Relaxed structures: BaSrRu2O6

A uniaxial stress strained BaSrRu2O6 along [010]. Positive strain is tensile. Indices refer to the conventional cell of the ordered crystal (Imm2). The atoms and the rest of the lattice relaxed, so that the only stress is the imposed one.

BaSrRu2O6 (Imm2), spin-polarized, relaxed in PBEsol (VASP):
{"group": "Imm2", "cell": {"a": 5.567, "b": 7.875, "c": 5.61}, "sites": [["Ba", "2b", 0, 0.5, 0.0002], ["O", "2a", 0, 0, 0.5556], ["O", "2b", 0, 0.5, 0.465], ["O", "8e", 0.2434, 0.2255, 0.2433], ["Ru", "4d", 0, 0.2499, 0.5006], ["Sr", "2a", 0, 0, 0.0047]]}

BaSrRu2O6 (Imm2), -1.5% uniaxial strain along [010], spin-polarized, relaxed in PBEsol (VASP):
{"group": "Imm2", "cell": {"a": 5.587, "b": 7.757, "c": 5.637}, "sites": [["Ba", "2b", 0, 0.5, 0.0008], ["O", "2a", 0, 0, 0.5581], ["O", "2b", 0, 0.5, 0.4626], ["O", "8e", 0.2432, 0.2246, 0.2433], ["Ru", "4d", 0, 0.2499, 0.5007], ["Sr", "2a", 0, 0, 0.004]]}

BaSrRu2O6 (Imm2), +1.5% uniaxial strain along [010], spin-polarized, relaxed in PBEsol (VASP):
{"group": "Imm2", "cell": {"a": 5.548, "b": 7.993, "c": 5.586}, "sites": [["Ba", "2b", 0, 0.5, 0.9997], ["O", "2a", 0, 0, 0.5538], ["O", "2b", 0, 0.5, 0.4667], ["O", "8e", 0.2437, 0.226, 0.2433], ["Ru", "4d", 0, 0.2499, 0.5004], ["Sr", "2a", 0, 0, 0.0057]]}

BaSrRu2O6 (Imm2), +3% uniaxial strain along [010], spin-polarized, relaxed in PBEsol (VASP):
{"group": "Imm2", "cell": {"a": 5.528, "b": 8.111, "c": 5.562}, "sites": [["Ba", "2b", 0, 0.5, 0.9991], ["O", "2a", 0, 0, 0.5528], ["O", "2b", 0, 0.5, 0.4678], ["O", "8e", 0.244, 0.2263, 0.2433], ["Ru", "4d", 0, 0.25, 0.5002], ["Sr", "2a", 0, 0, 0.0066]]}

BaSrRu2O6 (Imm2), +3% uniaxial strain along [010], other dimensions held, spin-polarized, relaxed in PBEsol (VASP):
{"group": "Imm2", "cell": {"a": 5.567, "b": 8.111, "c": 5.61}, "sites": [["Ba", "2b", 0, 0.5, 0.9994], ["O", "2a", 0, 0, 0.5532], ["O", "2b", 0, 0.5, 0.4671], ["O", "8e", 0.2438, 0.2261, 0.2433], ["Ru", "4d", 0, 0.25, 0.5004], ["Sr", "2a", 0, 0, 0.0064]]}
